Relaxed structures: YbI2

In YbI2, every I atom was replaced by Cl or Br. Each began in the structure of YbI2, and the atoms and the lattice relaxed within its symmetry.

YbI2 (P-3m1), unstable to distortion according to a learned potential, relaxed in HSE06+D3 (VASP):
{"group": "P-3m1", "cell": {"a": 4.483, "c": 7.11}, "sites": [["I", "2d", "1/3", "2/3", 0.2446], ["Yb", "1a", 0, 0, 0]]}

YbI2 (P-3m1), unstable to distortion according to a learned potential, relaxed in rVV10 (our DFT code):
{"group": "P-3m1", "cell": {"a": 4.444, "c": 6.921}, "sites": [["I", "2d", "1/3", "2/3", 0.262], ["Yb", "1a", 0, 0, 0]]}

YbI2 (P-3m1), unstable to distortion according to a learned potential, relaxed in r2SCAN+D3(BJ) (our DFT code):
{"group": "P-3m1", "cell": {"a": 4.417, "c": 7.012}, "sites": [["I", "2d", "1/3", "2/3", 0.2545], ["Yb", "1a", 0, 0, 0]]}

YbI2 (P-3m1), unstable to distortion according to a learned potential, relaxed in r2SCAN+rVV10 (VASP):
{"group": "P-3m1", "cell": {"a": 4.411, "c": 6.971}, "sites": [["I", "2d", "1/3", "2/3", 0.2525], ["Yb", "1a", 0, 0, 0]]}

YbCl2 (P-3m1), unstable to distortion according to a learned potential, relaxed in HSE06+D3 (VASP) (doubtful: two programs disagree under rVV10):
{"group": "P-3m1", "cell": {"a": 4.037, "c": 5.83}, "sites": [["Cl", "2d", "1/3", "2/3", 0.2371], ["Yb", "1a", 0, 0, 0]]}

YbCl2 (P-3m1), unstable to distortion according to a learned potential, relaxed in rVV10 (our DFT code) (doubtful: two programs disagree under rVV10):
{"group": "P-3m1", "cell": {"a": 4.065, "c": 5.71}, "sites": [["Cl", "2d", "1/3", "2/3", 0.2543], ["Yb", "1a", 0, 0, 0]]}

YbCl2 (P-3m1), unstable to distortion according to a learned potential, relaxed in r2SCAN+D3(BJ) (our DFT code) (doubtful: two programs disagree under rVV10):
{"group": "P-3m1", "cell": {"a": 4.025, "c": 5.8}, "sites": [["Cl", "2d", "1/3", "2/3", 0.2475], ["Yb", "1a", 0, 0, 0]]}

YbCl2 (P-3m1), unstable to distortion according to a learned potential, relaxed in r2SCAN+rVV10 (VASP):
{"group": "P-3m1", "cell": {"a": 3.983, "c": 5.711}, "sites": [["Cl", "2d", "1/3", "2/3", 0.2447], ["Yb", "1a", 0, 0, 0]]}

YbBr2 (P-3m1), unstable to distortion according to a learned potential, relaxed in HSE06+D3 (VASP) (doubtful: two programs disagree under rVV10):
{"group": "P-3m1", "cell": {"a": 4.206, "c": 6.352}, "sites": [["Br", "2d", "1/3", "2/3", 0.2416], ["Yb", "1a", 0, 0, 0]]}

YbBr2 (P-3m1), unstable to distortion according to a learned potential, relaxed in rVV10 (our DFT code) (doubtful: two programs disagree under rVV10):
{"group": "P-3m1", "cell": {"a": 4.211, "c": 6.231}, "sites": [["Br", "2d", "1/3", "2/3", 0.2593], ["Yb", "1a", 0, 0, 0]]}

YbBr2 (P-3m1), unstable to distortion according to a learned potential, relaxed in r2SCAN+D3(BJ) (our DFT code) (doubtful: two programs disagree under rVV10):
{"group": "P-3m1", "cell": {"a": 4.173, "c": 6.308}, "sites": [["Br", "2d", "1/3", "2/3", 0.2519], ["Yb", "1a", 0, 0, 0]]}

YbBr2 (P-3m1), unstable to distortion according to a learned potential, relaxed in r2SCAN+rVV10 (VASP):
{"group": "P-3m1", "cell": {"a": 4.144, "c": 6.242}, "sites": [["Br", "2d", "1/3", "2/3", 0.2488], ["Yb", "1a", 0, 0, 0]]}
